Relaxed structures: Ti3MoAl8

Biaxial strain was applied to Ti3MoAl8 in the (001) plane. Positive strain is tensile. Indices refer to the conventional cell of the ordered crystal (Imm2). On the tetragonal axes of the simpler crystal in which Ti and Mo aren't told apart, (001) is of the type {001}. The atoms and the rest of the lattice relaxed, so that the only stress is the imposed one.

Ti3MoAl8 (Imm2), -3% biaxial strain in the (001) plane, relaxed in PBEsol (VASP):
{"group": "Imm2", "cell": {"a": 3.784, "b": 3.806, "c": 24.623}, "sites": [["Al", "2a", 0, 0, 0.2508], ["Al", "2a", 0, 0, 0.4141], ["Al", "2a", 0, 0, 0.5885], ["Al", "2a", 0, 0, 0.7502], ["Al", "2b", 0, 0.5, 0.4998], ["Al", "2b", 0, 0.5, 0.6627], ["Al", "2b", 0, 0.5, 0.8365], ["Al", "2b", 0, 0.5, 0.9991], ["Mo", "2a", 0, 0, 0.0738], ["Ti", "2a", 0, 0, 0.9219], ["Ti", "2b", 0, 0.5, 0.1739], ["Ti", "2b", 0, 0.5, 0.3284]]}

Ti3MoAl8 (Imm2), -3% biaxial strain in the (001) plane, relaxed in r2SCAN (VASP):
{"group": "Imm2", "cell": {"a": 3.791, "b": 3.815, "c": 24.687}, "sites": [["Al", "2a", 0, 0, 0.2509], ["Al", "2a", 0, 0, 0.4143], ["Al", "2a", 0, 0, 0.5887], ["Al", "2a", 0, 0, 0.7504], ["Al", "2b", 0, 0.5, 0.4997], ["Al", "2b", 0, 0.5, 0.6628], ["Al", "2b", 0, 0.5, 0.8364], ["Al", "2b", 0, 0.5, 0.9989], ["Mo", "2a", 0, 0, 0.0735], ["Ti", "2a", 0, 0, 0.9219], ["Ti", "2b", 0, 0.5, 0.1741], ["Ti", "2b", 0, 0.5, 0.3285]]}

Ti3MoAl8 (Imm2), -1.5% biaxial strain in the (001) plane, relaxed in PBEsol (VASP):
{"group": "Imm2", "cell": {"a": 3.842, "b": 3.865, "c": 24.358}, "sites": [["Al", "2a", 0, 0, 0.2505], ["Al", "2a", 0, 0, 0.4142], ["Al", "2a", 0, 0, 0.5879], ["Al", "2a", 0, 0, 0.7499], ["Al", "2b", 0, 0.5, 0.5004], ["Al", "2b", 0, 0.5, 0.6625], ["Al", "2b", 0, 0.5, 0.8366], ["Al", "2b", 0, 0.5, 0.9998], ["Mo", "2a", 0, 0, 0.0746], ["Ti", "2a", 0, 0, 0.9222], ["Ti", "2b", 0, 0.5, 0.1731], ["Ti", "2b", 0, 0.5, 0.3283]]}

Ti3MoAl8 (Imm2), -1.5% biaxial strain in the (001) plane, relaxed in r2SCAN (VASP):
{"group": "Imm2", "cell": {"a": 3.85, "b": 3.874, "c": 24.423}, "sites": [["Al", "2a", 0, 0, 0.2506], ["Al", "2a", 0, 0, 0.4144], ["Al", "2a", 0, 0, 0.5879], ["Al", "2a", 0, 0, 0.75], ["Al", "2b", 0, 0.5, 0.5003], ["Al", "2b", 0, 0.5, 0.6626], ["Al", "2b", 0, 0.5, 0.8364], ["Al", "2b", 0, 0.5, 0.9997], ["Mo", "2a", 0, 0, 0.0743], ["Ti", "2a", 0, 0, 0.9221], ["Ti", "2b", 0, 0.5, 0.1733], ["Ti", "2b", 0, 0.5, 0.3284]]}

Ti3MoAl8 (Imm2), +1.5% biaxial strain in the (001) plane, relaxed in PBEsol (VASP):
{"group": "Imm2", "cell": {"a": 3.959, "b": 3.982, "c": 23.804}, "sites": [["Al", "2a", 0, 0, 0.2499], ["Al", "2a", 0, 0, 0.4145], ["Al", "2a", 0, 0, 0.5869], ["Al", "2a", 0, 0, 0.7492], ["Al", "2b", 0, 0.5, 0.0014], ["Al", "2b", 0, 0.5, 0.5017], ["Al", "2b", 0, 0.5, 0.6618], ["Al", "2b", 0, 0.5, 0.8367], ["Mo", "2a", 0, 0, 0.0761], ["Ti", "2a", 0, 0, 0.9227], ["Ti", "2b", 0, 0.5, 0.1713], ["Ti", "2b", 0, 0.5, 0.3281]]}

Ti3MoAl8 (Imm2), +1.5% biaxial strain in the (001) plane, relaxed in r2SCAN (VASP):
{"group": "Imm2", "cell": {"a": 3.967, "b": 3.992, "c": 23.884}, "sites": [["Al", "2a", 0, 0, 0.2499], ["Al", "2a", 0, 0, 0.4146], ["Al", "2a", 0, 0, 0.5869], ["Al", "2a", 0, 0, 0.7494], ["Al", "2b", 0, 0.5, 0.0012], ["Al", "2b", 0, 0.5, 0.5014], ["Al", "2b", 0, 0.5, 0.662], ["Al", "2b", 0, 0.5, 0.8365], ["Mo", "2a", 0, 0, 0.0758], ["Ti", "2a", 0, 0, 0.9224], ["Ti", "2b", 0, 0.5, 0.1716], ["Ti", "2b", 0, 0.5, 0.3283]]}

Ti3MoAl8 (Imm2), +3% biaxial strain in the (001) plane, relaxed in PBEsol (VASP):
{"group": "Imm2", "cell": {"a": 4.018, "b": 4.041, "c": 23.492}, "sites": [["Al", "2a", 0, 0, 0.2494], ["Al", "2a", 0, 0, 0.4146], ["Al", "2a", 0, 0, 0.5865], ["Al", "2a", 0, 0, 0.7488], ["Al", "2b", 0, 0.5, 0.0023], ["Al", "2b", 0, 0.5, 0.5024], ["Al", "2b", 0, 0.5, 0.6612], ["Al", "2b", 0, 0.5, 0.8367], ["Mo", "2a", 0, 0, 0.077], ["Ti", "2a", 0, 0, 0.923], ["Ti", "2b", 0, 0.5, 0.1699], ["Ti", "2b", 0, 0.5, 0.3281]]}

Ti3MoAl8 (Imm2), +3% biaxial strain in the (001) plane, relaxed in r2SCAN (VASP):
{"group": "Imm2", "cell": {"a": 4.026, "b": 4.051, "c": 23.573}, "sites": [["Al", "2a", 0, 0, 0.2494], ["Al", "2a", 0, 0, 0.4148], ["Al", "2a", 0, 0, 0.5864], ["Al", "2a", 0, 0, 0.7491], ["Al", "2b", 0, 0.5, 0.0021], ["Al", "2b", 0, 0.5, 0.5023], ["Al", "2b", 0, 0.5, 0.6614], ["Al", "2b", 0, 0.5, 0.8365], ["Mo", "2a", 0, 0, 0.0768], ["Ti", "2a", 0, 0, 0.9226], ["Ti", "2b", 0, 0.5, 0.1703], ["Ti", "2b", 0, 0.5, 0.3282]]}

Ti3MoAl8 (Imm2), +3% biaxial strain in the (001) plane, other dimensions held, relaxed in PBEsol (VASP):
{"group": "Imm2", "cell": {"a": 4.018, "b": 4.041, "c": 24.081}, "sites": [["Al", "2a", 0, 0, 0.2498], ["Al", "2a", 0, 0, 0.4144], ["Al", "2a", 0, 0, 0.587], ["Al", "2a", 0, 0, 0.749], ["Al", "2b", 0, 0.5, 0.0018], ["Al", "2b", 0, 0.5, 0.5022], ["Al", "2b", 0, 0.5, 0.661], ["Al", "2b", 0, 0.5, 0.837], ["Mo", "2a", 0, 0, 0.0758], ["Ti", "2a", 0, 0, 0.9231], ["Ti", "2b", 0, 0.5, 0.1711], ["Ti", "2b", 0, 0.5, 0.3279]]}

Ti3MoAl8 (Imm2), +3% biaxial strain in the (001) plane, other dimensions held, relaxed in r2SCAN (VASP):
{"group": "Imm2", "cell": {"a": 4.026, "b": 4.051, "c": 24.148}, "sites": [["Al", "2a", 0, 0, 0.2498], ["Al", "2a", 0, 0, 0.4145], ["Al", "2a", 0, 0, 0.587], ["Al", "2a", 0, 0, 0.7492], ["Al", "2b", 0, 0.5, 0.0016], ["Al", "2b", 0, 0.5, 0.502], ["Al", "2b", 0, 0.5, 0.6613], ["Al", "2b", 0, 0.5, 0.8368], ["Mo", "2a", 0, 0, 0.0755], ["Ti", "2a", 0, 0, 0.9227], ["Ti", "2b", 0, 0.5, 0.1714], ["Ti", "2b", 0, 0.5, 0.3281]]}
